Ti2N2IBr (Pmm2)

Ti2N2IBr was derived from Ti2N2ClBr (Pmm2; itself made from TiNCl by substitution) by replacing Cl by I.

How was it computed?
PBE+D3(BJ): plane-wave DFT (VASP), gave the structure
SevenNet-0+D3(BJ): machine-learned potential, relaxed for itself

Computing times, on virtual CPUs of a shared server
Method | k-points | One run
PBE+D3(BJ) (VASP) | 7×6×3 | not given
r2SCAN (Quantum ESPRESSO) | 7×6×3 | 8.4 min on 4 CPUs
SevenNet-0+D3(BJ) | n/a | under 1 s on 1 CPU
One run is the wall time to compute the 6-atom cell from scratch, at fixed geometry with those k-points, plus any analysis of its bands, orbitals and charges, which differs between methods.

The formation energy's elemental references include the Br2 molecule and the I2 molecule.

Where are the atoms?
The crystal is orthorhombic (Pmm2). Its primitive cell in POSCAR format:
Ti2N2IBr
1.0
3.4194 0 0
0 3.9416 0
0 0 8.5665
N I Ti Br
2 1 2 1
Direct
0 0 0.9549
0.5 0.5 0.0375
0 0 0.3363
0.5 0 0.0781
0 0.5 0.9125
0.5 0.5 0.6806

What does the calculation predict?
Property | PBE+D3(BJ) | SevenNet-0+D3(BJ)
Formation energy (eV/atom) | −1.427 | −1.480
Volume per atom (Å³) | 19.24 | 19.03
Bulk modulus (GPa) | 47 | 41
Highest TO phonon at Γ (cm⁻¹) | 627 | 499

It has no band gap in PBE+D3(BJ).

What is known of its stability?
At 0 K, PBE+D3(BJ) finds no imaginary vibration at the zone centre.